Relaxed structures from a DFT study of interstitial C in CdS (P63mc)

They can include metastable forms and reference structures, such as a clean host or a free molecule. Learned potentials proposed many of the starting structures, and made any amorphous part.

A periodic cell (CCd24S24, charge -1, atomic moments summing to 0.5 μB), relaxed in r2SCAN+rVV10:
49
Lattice="8.2872 0 -6.7361 -4.1436 7.1769 -6.7361 4.1436 7.1769 6.7361" pbc="T T T"
Cd 6.083 8.339 -10.044
S 1.97 8.265 -7.724
S 4.195 4.77 -7.57
S 6.277 8.336 -7.513
Cd 4.104 9.455 -7.015
Cd 6.302 13.124 -6.787
Cd 6.269 5.927 -6.706
Cd -2.046 5.999 -6.688
Cd 0.043 9.526 -6.686
Cd 2.172 5.987 -6.643
S 3.191 9.724 -4.724
S 6.474 13.299 -4.281
S 4.13 2.471 -4.233
S 8.286 2.498 -4.19
S 6.317 6.043 -4.184
S -0.189 9.535 -4.169
S 8.374 9.522 -4.153
S 2.169 5.849 -4.12
S -1.982 5.973 -4.148
C 4.621 9.976 -3.772
Cd 6.193 1.283 -3.492
Cd 2.117 1.191 -3.366
Cd 0.055 4.686 -3.375
Cd 8.421 4.905 -3.397
Cd 6.088 8.472 -3.393
Cd 0.235 11.908 -3.402
Cd 8.38 11.913 -3.382
Cd 4.326 4.803 -3.28
Cd 1.819 8.19 -3.334
Cd 4.549 12.046 -3.193
S 8.392 4.754 -0.88
S 0.091 11.922 -0.852
S 2.091 1.201 -0.821
S 0.074 4.781 -0.826
S 4.265 4.757 -0.752
S 6.306 8.235 -0.792
S 2.112 8.353 -0.839
S 10.414 8.369 -0.835
S 4.206 12.015 -0.646
Cd 4.257 9.545 -0.136
Cd 0.039 2.389 0.018
Cd 2.167 5.963 0.008
Cd 8.303 9.537 -0.036
Cd 0.065 9.566 0.069
Cd 6.372 5.88 0.161
S 2.271 5.972 2.54
S 4.212 9.523 2.456
S 6.461 5.977 2.675
Cd 2.17 8.364 3.36

A periodic cell (CCd24S24, charge +1, atomic moments summing to 0.6 μB), relaxed in r2SCAN+rVV10:
49
Lattice="8.2872 0 -6.7361 -4.1436 7.1769 -6.7361 4.1436 7.1769 6.7361" pbc="T T T"
Cd 4.218 4.821 -10.087
Cd 2.143 8.383 -10.017
S 4.237 4.832 -7.554
S 2.11 8.395 -7.504
S 6.25 8.464 -7.525
C -1.678 8.111 -7.245
Cd 2.167 5.995 -6.714
Cd 6.24 6.106 -6.677
Cd 4.17 9.604 -6.676
Cd 6.328 13.173 -6.703
Cd -1.846 5.9 -6.618
Cd 0 9.474 -6.626
Cd 7.857 2.727 -6.494
S 4.295 2.458 -4.246
S 2.141 6.014 -4.184
S 6.31 13.212 -4.18
S 8.365 2.422 -4.106
S -1.982 6.019 -4.119
S 6.288 6 -4.144
S 0.077 9.638 -4.118
S 4.218 9.579 -4.146
S 8.339 9.604 -4.15
Cd 4.254 11.991 -3.407
Cd 0.102 4.819 -3.329
Cd 4.194 4.83 -3.341
Cd 8.375 4.838 -3.305
Cd -1.957 8.406 -3.31
Cd 2.135 8.398 -3.345
Cd 6.288 8.39 -3.312
Cd 0.073 12.02 -3.262
S 1.207 1.243 -1.438
S 4.289 11.955 -0.877
S 4.133 4.667 -0.818
S 8.392 4.807 -0.784
S 0.031 4.913 -0.797
S 2.058 8.342 -0.815
S 6.229 8.309 -0.75
S 10.348 8.381 -0.846
S 0.147 12.016 -0.743
Cd 6.223 5.842 -0.052
Cd 4.115 9.572 -0.123
Cd 8.288 9.616 -0.077
Cd 0.046 9.617 0.048
Cd 2.171 5.979 0.069
S 4.153 9.658 2.432
S 6.285 5.938 2.501
S 2.162 6.01 2.593
Cd 6.308 8.406 2.59
Cd 2.141 8.413 3.342

A periodic cell (CCd24S24, charge +4), relaxed in HSE06:
49
Lattice="8.2872 0 -6.7361 -4.1436 7.1769 -6.7361 4.1436 7.1769 6.7361" pbc="T T T"
C 4.16 7.183 -11.078
S 2.677 6.328 -11.043
S 4.165 8.896 -11.031
S 4.133 4.766 -7.578
S 2.06 8.371 -7.585
S 6.227 8.374 -7.586
Cd 2.064 5.974 -6.816
Cd 6.201 5.979 -6.817
Cd 4.142 9.561 -6.83
S 3.969 2.516 -4.284
S 6.175 5.946 -4.291
S 2.04 6.043 -4.289
S -2.641 6.324 -4.298
S 8.284 9.353 -4.281
S 4.215 9.572 -4.301
S 0.22 9.679 -4.286
Cd 4.102 4.882 -3.382
Cd 6.161 8.306 -3.374
Cd 2.192 8.367 -3.376
Cd 5.817 1.415 -3.237
Cd 0.457 4.562 -3.183
Cd 8.251 5.302 -3.197
Cd -1.649 8.619 -3.232
Cd 8.31 11.505 -3.232
Cd 3.712 11.681 -3.196
S 2.101 1.236 -0.856
S 4.136 4.808 -0.88
S 2.094 8.349 -0.876
S 6.179 8.353 -0.874
S 10.302 8.373 -0.858
S 0.018 11.909 -0.858
S 0.012 4.773 -0.775
S 8.275 4.805 -0.789
S 4.12 11.935 -0.785
Cd -0.03 2.346 -0.259
Cd 10.399 5.971 -0.269
Cd 2.047 13.194 -0.263
Cd 4.158 2.453 -0.052
Cd 8.214 9.537 -0.052
Cd 2.108 5.998 -0.006
Cd 6.163 5.996 -0.011
Cd 0.049 9.519 -0.047
Cd 4.136 9.513 0
S 2.103 5.917 2.52
S 6.256 6.045 2.516
S 4.084 9.577 2.527
Cd 2.103 8.3 3.35
Cd 4.2 4.846 3.351
Cd 6.154 8.395 3.353

A periodic cell (CCd24S24, charge +3, net moment 1 μB), relaxed in HSE06:
49
Lattice="8.2872 0 -6.7361 -4.1436 7.1769 -6.7361 4.1436 7.1769 6.7361" pbc="T T T"
C 4.157 7.183 -11.131
S 4.134 4.748 -7.536
S 2.041 8.385 -7.542
S 6.239 8.384 -7.547
Cd 2.067 5.977 -6.82
Cd 6.203 5.981 -6.819
Cd 4.139 9.559 -6.823
S 8.298 1.755 -4.326
S 4.012 2.477 -4.272
S 6.195 5.941 -4.28
S 2.042 6.035 -4.282
S -2.614 6.312 -4.316
S 8.297 9.412 -4.268
S 4.21 9.576 -4.284
S 0.159 9.664 -4.271
S 6.79 13.484 -4.32
Cd 4.11 4.853 -3.405
Cd 6.19 8.318 -3.395
Cd 2.159 8.38 -3.396
Cd 5.898 1.383 -3.228
Cd 0.419 4.557 -3.21
Cd 8.285 5.259 -3.209
Cd -1.73 8.575 -3.229
Cd 8.304 11.592 -3.222
Cd 3.731 11.719 -3.213
S 2.078 1.218 -0.879
S 4.122 4.798 -0.895
S 6.195 8.346 -0.887
S 2.089 8.366 -0.888
S 10.324 8.36 -0.883
S 0.015 11.937 -0.875
S 0.001 4.765 -0.801
S 8.291 4.799 -0.798
S 4.119 11.95 -0.801
Cd -0.028 2.347 -0.141
Cd 10.399 5.977 -0.128
Cd 2.047 13.189 -0.13
Cd 4.104 2.438 -0.044
Cd 2.087 6.003 -0.046
Cd 6.166 5.975 -0.048
Cd 4.151 9.524 -0.04
Cd 8.254 9.505 -0.047
Cd 0.055 9.568 -0.043
S 2.106 5.931 2.482
S 6.243 6.036 2.481
S 4.098 9.565 2.489
Cd 2.104 8.312 3.342
Cd 6.168 8.386 3.347
Cd 4.189 4.844 3.353

A periodic cell (CCd24S24, charge +2), relaxed in HSE06:
49
Lattice="8.2872 0 -6.7361 -4.1436 7.1769 -6.7361 4.1436 7.1769 6.7361" pbc="T T T"
Cd 2.178 8.427 -10.079
Cd 4.252 4.821 -10.05
S 2.078 8.431 -7.564
S 4.19 4.894 -7.529
S 6.222 8.407 -7.528
Cd -1.993 6.012 -6.659
Cd 6.292 6.034 -6.672
Cd 2.109 6.099 -6.672
Cd 0.031 9.59 -6.658
Cd 4.128 9.555 -6.686
Cd 6.311 12.53 -6.462
Cd 3.667 2.776 -6.434
S 8.376 2.422 -4.161
S 6.286 6.016 -4.153
S 4.195 9.633 -4.153
S 8.336 9.64 -4.238
S 4.209 2.438 -4.082
S -2.003 6.019 -4.148
S 2.164 6.035 -4.142
S 0.079 9.592 -4.128
S 6.293 13.186 -4.109
Cd 8.329 4.796 -3.363
Cd 0.077 4.856 -3.364
Cd 6.265 8.417 -3.434
Cd 2.148 1.197 -3.265
Cd 4.22 4.855 -3.282
Cd -1.99 8.401 -3.322
Cd 2.15 8.411 -3.297
Cd 4.193 12.011 -3.299
S 9.54 7.878 -1.453
S 6.314 8.37 -0.872
S 0.12 11.984 -0.855
S 2.106 1.217 -0.76
S 0.006 4.783 -0.831
S 4.226 4.793 -0.768
S 8.314 4.794 -0.812
S 4.219 12.032 -0.786
S 2.152 8.353 -0.712
C 10.671 8.554 -0.716
Cd 0.026 9.58 -0.091
Cd 4.257 9.634 -0.107
Cd 2.107 5.878 -0.027
Cd 0.104 2.454 0.076
Cd 6.259 6.007 0.081
Cd 2.228 8.46 2.38
S 2.124 5.988 2.543
S 4.351 9.665 2.466
S 6.294 6.03 2.584
Cd 4.226 4.82 3.335

A periodic cell (CCd24S24, charge +1, net moment 1 μB), relaxed in HSE06:
49
Lattice="8.2872 0 -6.7361 -4.1436 7.1769 -6.7361 4.1436 7.1769 6.7361" pbc="T T T"
Cd 4.243 4.816 -10.066
Cd 2.177 8.406 -10.044
S 6.212 8.348 -7.551
S 4.17 4.904 -7.532
S 2.109 8.46 -7.524
Cd -1.978 5.992 -6.711
Cd 6.306 5.981 -6.67
Cd 2.097 6.104 -6.678
Cd 0.03 9.601 -6.678
Cd 4.192 9.614 -6.689
Cd 8.308 2.309 -6.628
Cd 6.429 13.07 -6.617
Cd 3.711 2.73 -6.486
S 8.304 9.648 -4.294
S -2.004 6.011 -4.181
S 4.195 9.605 -4.151
S 4.21 2.429 -4.103
S 8.357 2.451 -4.12
S 2.142 6 -4.145
S 6.305 6.01 -4.145
S 0.071 9.581 -4.147
S 6.307 13.196 -4.122
Cd 6.281 8.412 -3.394
Cd 0.108 11.991 -3.403
Cd 2.138 1.204 -3.287
Cd 0.049 4.824 -3.343
Cd 4.23 4.843 -3.303
Cd 8.363 4.839 -3.272
Cd -2.01 8.396 -3.345
Cd 2.142 8.39 -3.318
Cd 4.22 11.999 -3.35
S 9.509 8.42 -1.424
S 0.137 11.96 -0.871
S 2.116 1.212 -0.774
S -0.008 4.68 -0.818
S 4.246 4.804 -0.785
S 8.421 4.837 -0.751
S 2.087 8.316 -0.754
S 6.215 8.39 -0.844
S 4.235 12.008 -0.817
C 10.766 8.113 -0.498
Cd 2.086 5.85 -0.055
Cd -0.024 9.577 -0.114
Cd 4.15 9.615 -0.082
Cd 6.321 6.002 0.036
S 2.144 5.944 2.495
S 4.289 9.63 2.482
S 6.309 6.031 2.558
Cd 2.167 8.403 2.585

A periodic cell (CCd24S24, net moment 2 μB), relaxed in HSE06:
49
Lattice="8.2872 0 -6.7361 -4.1436 7.1769 -6.7361 4.1436 7.1769 6.7361" pbc="T T T"
Cd 4.136 4.761 -10.054
Cd 2.098 8.357 -10.04
S 6.233 8.422 -7.599
S 4.157 4.774 -7.522
S 2.158 8.355 -7.525
C -1.595 8.091 -6.999
Cd 2.091 5.969 -6.708
Cd 6.182 6.073 -6.72
Cd 4.196 9.581 -6.704
Cd 6.277 13.159 -6.723
Cd 7.897 2.567 -6.621
Cd 0.075 9.45 -6.6
Cd -1.888 5.924 -6.549
S 4.198 2.401 -4.203
S 8.291 2.404 -4.17
S 2.092 5.974 -4.169
S 6.23 5.972 -4.174
S 4.168 9.568 -4.171
S 8.27 9.568 -4.19
S 6.253 13.172 -4.186
S 0.078 9.636 -4.069
S -2.049 5.948 -4.037
Cd -2.013 8.393 -3.439
Cd 4.186 11.975 -3.385
Cd 0.054 4.775 -3.282
Cd 4.157 4.782 -3.335
Cd 8.325 4.804 -3.348
Cd 2.113 8.359 -3.324
Cd 6.228 8.359 -3.341
Cd 0.075 12.025 -3.243
S 1.321 1.296 -1.314
S 4.216 11.918 -0.859
S 4.13 4.652 -0.806
S 8.342 4.781 -0.818
S -0.023 4.871 -0.759
S 2.038 8.296 -0.799
S 6.149 8.293 -0.804
S 10.191 8.352 -0.845
S 0.111 12.005 -0.722
Cd 4.078 9.543 -0.076
Cd 6.203 5.866 -0.047
Cd 0.006 9.585 0
Cd 8.168 9.562 -0.003
Cd 2.132 5.916 0.074
S 4.07 9.635 2.448
S 6.257 5.95 2.484
S 2.132 5.981 2.601
Cd 6.204 8.398 2.969
Cd 2.068 8.393 3.359

A periodic cell (CCd24S24, charge -1, net moment 1 μB), relaxed in HSE06:
49
Lattice="8.2872 0 -6.7361 -4.1436 7.1769 -6.7361 4.1436 7.1769 6.7361" pbc="T T T"
Cd 6.211 8.387 -10.093
S 1.583 6.327 -9.948
S 4.276 4.752 -7.7
S 6.248 8.413 -7.565
S 2.15 8.614 -7.431
Cd 2.118 6.02 -7.26
Cd 6.278 5.984 -6.83
Cd -2.111 6.001 -6.666
Cd 4.271 9.732 -6.692
Cd 6.309 13.148 -6.502
S 2.139 6.049 -4.509
C 6.77 12.875 -4.435
S 8.318 2.43 -4.254
S 4.114 2.533 -4.282
S 6.278 6.036 -4.279
S 8.455 9.443 -4.289
S -1.887 6.027 -4.171
S -0.003 9.588 -4.208
S 4.223 9.635 -4.169
Cd 8.455 11.885 -3.551
Cd 0.199 4.8 -3.509
Cd 4.133 4.938 -3.509
Cd 2.117 8.354 -3.536
Cd 2.183 1.169 -3.399
Cd 8.326 4.825 -3.417
Cd 6.329 8.435 -3.417
Cd 6.184 1.625 -3.214
Cd 3.797 11.885 -3.169
S 4.165 4.823 -0.96
S 2.118 8.335 -0.973
S 2.125 1.191 -0.86
S 0.066 4.773 -0.94
S 8.389 4.883 -0.894
S 6.266 8.379 -0.878
S 0.054 11.955 -0.891
S 10.406 8.325 -0.834
S 4.047 11.869 -0.669
Cd 0.022 2.392 -0.079
Cd 2.101 5.983 -0.081
Cd 6.262 5.962 -0.114
Cd 0.094 9.573 -0.078
Cd 8.352 9.586 -0.083
Cd 4.124 2.473 0.007
Cd 4.157 9.462 0.013
S 2.101 5.971 2.439
S 6.126 5.996 2.427
S 4.229 9.531 2.542
Cd 4.113 4.788 3.352
Cd 2.19 8.311 3.392

A periodic cell (CCd24S24, charge -2), relaxed in HSE06:
49
Lattice="8.2872 0 -6.7361 -4.1436 7.1769 -6.7361 4.1436 7.1769 6.7361" pbc="T T T"
Cd 6.118 8.395 -10.157
Cd 4.013 4.869 -10.013
S -0.477 8.05 -7.693
S 6.349 8.291 -7.597
S 3.856 4.897 -7.494
S 2.521 8.538 -7.528
Cd 6.064 5.899 -6.778
Cd 1.529 6.29 -6.771
Cd 4.137 2.508 -6.695
Cd 4.513 9.727 -6.667
Cd 0.537 9.935 -6.589
S 3.906 2.388 -4.188
S 8.19 2.404 -4.231
S -2.212 5.987 -4.209
S 6.119 5.974 -4.211
S 1.919 6.05 -4.22
S 8.209 9.627 -4.156
S 4.146 9.655 -4.158
S -0.039 9.655 -4.136
S 6.083 13.263 -4.124
Cd 3.991 4.774 -3.454
Cd 8.218 4.76 -3.392
Cd 2.043 8.429 -3.399
Cd 6.162 8.357 -3.367
Cd -0.127 4.827 -3.343
Cd 10.27 8.429 -3.281
Cd 4.016 12.074 -3.267
Cd 5.983 1.324 -3.222
C 1.871 0.804 -0.998
S 4.074 4.95 -0.896
S 2.071 8.307 -0.858
S -0.108 4.678 -0.804
S 8.258 4.877 -0.844
S 6.243 8.396 -0.848
S 10.382 8.511 -0.772
S -0.342 11.826 -0.792
S 3.858 11.842 -0.789
Cd 0.469 2.162 -0.053
Cd 1.667 13.198 -0.092
Cd 1.908 5.935 0.002
Cd 6.173 6.034 -0.013
Cd 4.145 9.501 -0.031
Cd 10.235 6.167 0.075
Cd 0.076 9.504 0.058
S 1.97 6.045 2.545
S 6.086 5.956 2.483
S 3.984 9.626 2.48
Cd 4.04 4.851 3.445
Cd 5.824 8.31 3.601

A periodic cell (CCd24S24), relaxed in HSE06:
49
Lattice="8.2872 0 -6.7361 -4.1436 7.1769 -6.7361 4.1436 7.1769 6.7361" pbc="T T T"
S 1.596 6.297 -9.899
S 4.282 4.759 -7.701
S 6.261 8.395 -7.582
S 2.132 8.562 -7.499
Cd 2.149 5.985 -7.14
Cd 6.295 5.981 -6.81
Cd -2.089 6.005 -6.723
Cd 4.257 9.676 -6.743
Cd 6.282 13.17 -6.518
S 2.121 6.027 -4.488
C 6.721 12.924 -4.381
S 8.361 2.445 -4.258
S 4.118 2.511 -4.297
S 6.286 6.005 -4.264
S 8.419 9.488 -4.272
S -1.905 6.037 -4.219
S 0.033 9.61 -4.212
S 4.222 9.578 -4.216
Cd 0.161 4.795 -3.491
Cd 4.131 4.923 -3.502
Cd 2.11 8.331 -3.511
Cd 8.484 11.907 -3.54
Cd 2.158 1.192 -3.393
Cd 8.361 4.843 -3.394
Cd -2.023 8.395 -3.368
Cd 6.325 8.395 -3.407
Cd 6.213 1.758 -3.233
Cd 3.688 11.772 -3.21
S 4.179 4.812 -0.959
S 2.117 8.345 -0.964
S 2.125 1.203 -0.867
S 0.073 4.789 -0.939
S 8.39 4.863 -0.86
S 6.266 8.379 -0.878
S 0.026 11.964 -0.853
S 10.422 8.325 -0.822
S 4.072 11.877 -0.75
Cd 0.035 2.417 -0.087
Cd 2.12 5.984 -0.08
Cd 6.258 5.968 -0.109
Cd 0.088 9.562 -0.07
Cd 8.354 9.58 -0.104
Cd 4.13 2.469 0.004
Cd 4.161 9.471 0.002
S 2.107 6 2.442
S 6.128 6.009 2.439
S 4.213 9.547 2.526
Cd 4.097 4.806 3.377
Cd 2.171 8.337 3.389

A periodic cell (CCd24S24, charge +4), relaxed in DD-RSH-CAM:
49
Lattice="8.2872 0 -6.7361 -4.1436 7.1769 -6.7361 4.1436 7.1769 6.7361" pbc="T T T"
C 4.16 7.183 -11.077
S 2.681 6.329 -11.042
S 5.643 6.326 -11.032
S 4.164 8.892 -11.029
S 4.134 4.766 -7.578
S 2.059 8.37 -7.585
S 6.227 8.374 -7.586
Cd 2.066 5.974 -6.815
Cd 6.2 5.981 -6.817
Cd 4.141 9.559 -6.829
S 3.965 2.519 -4.283
S 6.175 5.943 -4.292
S 2.037 6.044 -4.29
S 8.283 9.349 -4.279
S 4.218 9.573 -4.303
S 0.225 9.681 -4.285
Cd 4.1 4.885 -3.384
Cd 6.159 8.303 -3.376
Cd 2.195 8.366 -3.379
Cd 5.818 1.416 -3.238
Cd 0.448 4.569 -3.184
Cd 8.249 5.291 -3.199
Cd -1.649 8.618 -3.234
Cd 8.31 11.505 -3.233
Cd 3.722 11.685 -3.198
S 2.102 1.237 -0.856
S 4.134 4.808 -0.881
S 2.094 8.35 -0.877
S 6.18 8.352 -0.875
S 10.3 8.372 -0.858
S 0.019 11.908 -0.859
S 0.011 4.774 -0.773
S 8.274 4.802 -0.788
S 4.122 11.936 -0.783
Cd -0.031 2.347 -0.258
Cd 10.399 5.969 -0.268
Cd 2.048 13.195 -0.261
Cd 4.159 2.453 -0.05
Cd 8.214 9.538 -0.051
Cd 2.107 5.998 -0.006
Cd 6.163 5.995 -0.01
Cd 0.049 9.518 -0.046
Cd 4.137 9.513 0
S 2.101 5.913 2.522
S 6.26 6.046 2.517
S 4.081 9.581 2.528
Cd 4.202 4.848 3.35
Cd 2.104 8.297 3.349
Cd 6.152 8.397 3.352

A periodic cell (CCd24S24, charge +3, net moment 1 μB), relaxed in DD-RSH-CAM:
49
Lattice="8.2872 0 -6.7361 -4.1436 7.1769 -6.7361 4.1436 7.1769 6.7361" pbc="T T T"
C 4.157 7.183 -11.132
S 4.135 4.747 -7.535
S 2.039 8.385 -7.54
S 6.24 8.385 -7.546
Cd 2.067 5.977 -6.82
Cd 6.203 5.982 -6.819
Cd 4.138 9.559 -6.823
S 8.298 1.753 -4.323
S 4.01 2.479 -4.27
S 6.196 5.938 -4.281
S 2.038 6.035 -4.282
S -2.616 6.313 -4.313
S 8.297 9.409 -4.266
S 4.212 9.579 -4.285
S 0.162 9.666 -4.268
S 6.792 13.485 -4.317
Cd 4.109 4.856 -3.408
Cd 6.188 8.316 -3.398
Cd 2.161 8.379 -3.399
Cd 5.9 1.383 -3.228
Cd 0.405 4.566 -3.213
Cd 8.284 5.243 -3.212
Cd -1.732 8.574 -3.23
Cd 8.304 11.594 -3.223
Cd 3.745 11.727 -3.215
S 2.078 1.219 -0.88
S 4.121 4.798 -0.897
S 6.196 8.345 -0.889
S 2.089 8.367 -0.89
S 10.323 8.359 -0.884
S 0.016 11.936 -0.876
S 0 4.764 -0.799
S 8.292 4.798 -0.796
S 4.119 11.951 -0.799
Cd -0.029 2.345 -0.14
Cd 10.401 5.977 -0.126
Cd 2.046 13.191 -0.128
Cd 4.104 2.438 -0.042
Cd 2.086 6.004 -0.046
Cd 6.166 5.974 -0.048
Cd 4.152 9.525 -0.04
Cd 8.253 9.505 -0.045
Cd 0.055 9.568 -0.041
S 2.104 5.928 2.482
S 6.247 6.036 2.481
S 4.096 9.569 2.489
Cd 2.105 8.31 3.34
Cd 6.165 8.386 3.345
Cd 4.19 4.846 3.35

A periodic cell (CCd24S24, charge +2), relaxed in DD-RSH-CAM:
49
Lattice="8.2872 0 -6.7361 -4.1436 7.1769 -6.7361 4.1436 7.1769 6.7361" pbc="T T T"
Cd 2.176 8.425 -10.074
Cd 4.25 4.821 -10.049
S 2.076 8.431 -7.561
S 4.191 4.893 -7.529
S 6.218 8.412 -7.525
Cd -1.99 6.008 -6.659
Cd 6.289 6.038 -6.673
Cd 2.113 6.099 -6.669
Cd 0.029 9.588 -6.652
Cd 4.124 9.561 -6.684
Cd 6.311 12.546 -6.468
Cd 3.681 2.767 -6.441
S 8.375 2.42 -4.159
S 6.285 6.016 -4.154
S 8.336 9.642 -4.24
S 4.212 2.437 -4.082
S -2.003 6.018 -4.148
S 2.167 6.037 -4.137
S 0.08 9.59 -4.12
S 4.192 9.635 -4.148
S 6.294 13.188 -4.109
Cd 8.327 4.795 -3.363
Cd 0.078 4.855 -3.369
Cd 6.265 8.418 -3.441
Cd 2.15 1.199 -3.266
Cd 4.221 4.852 -3.28
Cd -1.991 8.398 -3.321
Cd 2.15 8.411 -3.285
Cd 4.194 12.015 -3.298
S 9.531 7.873 -1.461
S 6.32 8.366 -0.879
S 0.12 11.988 -0.858
S 2.107 1.214 -0.76
S 0 4.782 -0.836
S 4.222 4.79 -0.764
S 8.312 4.797 -0.812
S 4.224 12.031 -0.785
S 2.152 8.352 -0.695
C 10.66 8.547 -0.729
Cd 0.023 9.586 -0.092
Cd 4.266 9.632 -0.112
Cd 2.102 5.873 -0.022
Cd 0.115 2.461 0.08
Cd 6.257 6.006 0.08
Cd 2.229 8.461 2.367
S 2.121 5.987 2.548
S 4.356 9.666 2.462
S 6.294 6.031 2.583
Cd 4.225 4.821 3.333

A periodic cell (CCd24S24, charge +1, net moment 1 μB), relaxed in DD-RSH-CAM:
49
Lattice="8.2872 0 -6.7361 -4.1436 7.1769 -6.7361 4.1436 7.1769 6.7361" pbc="T T T"
Cd 4.24 4.81 -10.063
Cd 2.175 8.402 -10.049
S 4.173 4.904 -7.531
S 6.203 8.354 -7.547
S 2.11 8.453 -7.529
Cd -1.981 5.995 -6.711
Cd 6.305 5.986 -6.673
Cd 2.102 6.104 -6.676
Cd 0.039 9.605 -6.673
Cd 4.185 9.614 -6.685
Cd 8.347 2.337 -6.619
Cd 6.414 13.039 -6.613
Cd 3.715 2.725 -6.486
S 8.295 9.651 -4.3
S -2.007 6.005 -4.183
S 4.208 2.425 -4.098
S 8.36 2.456 -4.112
S 2.145 5.998 -4.14
S 6.301 6.01 -4.149
S 0.065 9.578 -4.14
S 4.188 9.601 -4.146
S 6.302 13.19 -4.117
Cd 0.049 4.819 -3.352
Cd 6.279 8.412 -3.398
Cd 2.132 1.202 -3.287
Cd 4.231 4.839 -3.3
Cd 8.359 4.841 -3.274
Cd -2.015 8.388 -3.342
Cd 2.135 8.387 -3.308
Cd 4.217 11.996 -3.346
S 9.54 8.416 -1.419
S 0.136 11.963 -0.88
S 2.132 1.217 -0.773
S -0.008 4.685 -0.824
S 4.241 4.807 -0.781
S 8.417 4.837 -0.75
S 6.218 8.388 -0.849
S 4.233 12.013 -0.813
S 2.086 8.326 -0.742
C 10.786 8.117 -0.498
Cd 2.083 5.857 -0.059
Cd -0.029 9.586 -0.118
Cd 4.157 9.616 -0.088
Cd 6.318 6.009 0.033
S 2.139 5.936 2.491
S 4.287 9.629 2.477
S 6.311 6.031 2.554
Cd 2.156 8.402 2.569
Cd 4.25 4.815 3.324

A periodic cell (CCd24S24, net moment 2 μB), relaxed in DD-RSH-CAM:
49
Lattice="8.2872 0 -6.7361 -4.1436 7.1769 -6.7361 4.1436 7.1769 6.7361" pbc="T T T"
Cd 4.136 4.761 -10.055
Cd 2.099 8.358 -10.041
S 6.231 8.424 -7.601
S 4.159 4.774 -7.522
S 2.157 8.355 -7.525
C -1.594 8.093 -6.997
Cd 2.092 5.968 -6.709
Cd 6.182 6.075 -6.721
Cd 4.196 9.582 -6.704
Cd 6.277 13.162 -6.723
Cd 7.899 2.564 -6.622
Cd -1.894 5.919 -6.55
Cd 0.08 9.457 -6.598
S 4.2 2.401 -4.203
S 8.292 2.403 -4.169
S 2.091 5.974 -4.17
S 6.23 5.971 -4.175
S 4.169 9.567 -4.17
S 8.27 9.567 -4.191
S 6.253 13.173 -4.186
S 0.078 9.638 -4.068
S -2.048 5.948 -4.038
Cd -2.013 8.393 -3.438
Cd 4.186 11.975 -3.387
Cd 0.054 4.774 -3.279
Cd 4.157 4.781 -3.337
Cd 8.325 4.803 -3.348
Cd 2.113 8.358 -3.324
Cd 6.228 8.358 -3.339
Cd 0.076 12.028 -3.243
S 1.323 1.293 -1.313
S 4.215 11.921 -0.86
S 4.129 4.653 -0.809
S 8.344 4.781 -0.818
S -0.023 4.872 -0.756
S 2.037 8.294 -0.799
S 6.146 8.291 -0.801
S 10.189 8.353 -0.846
S 0.109 12.003 -0.722
Cd 4.076 9.545 -0.077
Cd 6.204 5.864 -0.048
Cd 0.006 9.583 0
Cd 8.168 9.562 -0.003
Cd 2.131 5.916 0.075
S 4.071 9.636 2.447
S 6.258 5.949 2.482
S 2.132 5.98 2.602
Cd 6.204 8.397 2.971
Cd 2.069 8.393 3.359

A periodic cell (CCd24S24, charge -1, net moment 1 μB), relaxed in DD-RSH-CAM:
49
Lattice="8.2872 0 -6.7361 -4.1436 7.1769 -6.7361 4.1436 7.1769 6.7361" pbc="T T T"
Cd 6.21 8.388 -10.092
S 1.587 6.324 -9.947
S 4.273 4.754 -7.693
S 6.248 8.414 -7.564
S 2.149 8.615 -7.426
Cd 2.114 6.022 -7.262
Cd 6.279 5.984 -6.83
Cd -2.111 6.003 -6.663
Cd 4.271 9.732 -6.69
Cd 6.304 13.15 -6.508
S 2.138 6.049 -4.519
C 6.773 12.873 -4.436
S 8.317 2.43 -4.255
S 4.116 2.535 -4.281
S 6.278 6.036 -4.278
S 8.455 9.443 -4.29
S -1.887 6.028 -4.167
S -0.004 9.589 -4.204
S 4.223 9.635 -4.167
Cd 0.2 4.799 -3.512
Cd 4.131 4.94 -3.512
Cd 2.117 8.353 -3.541
Cd 8.46 11.882 -3.543
Cd 2.187 1.166 -3.401
Cd 8.326 4.825 -3.42
Cd 6.329 8.435 -3.417
Cd 6.184 1.62 -3.212
Cd 3.801 11.887 -3.166
S 4.164 4.822 -0.963
S 2.118 8.335 -0.978
S 2.125 1.191 -0.861
S 0.066 4.773 -0.943
S 8.388 4.882 -0.897
S 6.265 8.378 -0.879
S 0.051 11.957 -0.889
S 10.405 8.327 -0.834
S 4.045 11.869 -0.662
Cd 0.023 2.393 -0.08
Cd 2.101 5.984 -0.083
Cd 6.261 5.962 -0.115
Cd 0.095 9.573 -0.081
Cd 8.351 9.586 -0.082
Cd 4.123 2.474 0.009
Cd 4.157 9.461 0.014
S 2.1 5.972 2.437
S 6.125 5.993 2.426
S 4.231 9.529 2.544
Cd 4.111 4.789 3.352
Cd 2.191 8.311 3.392
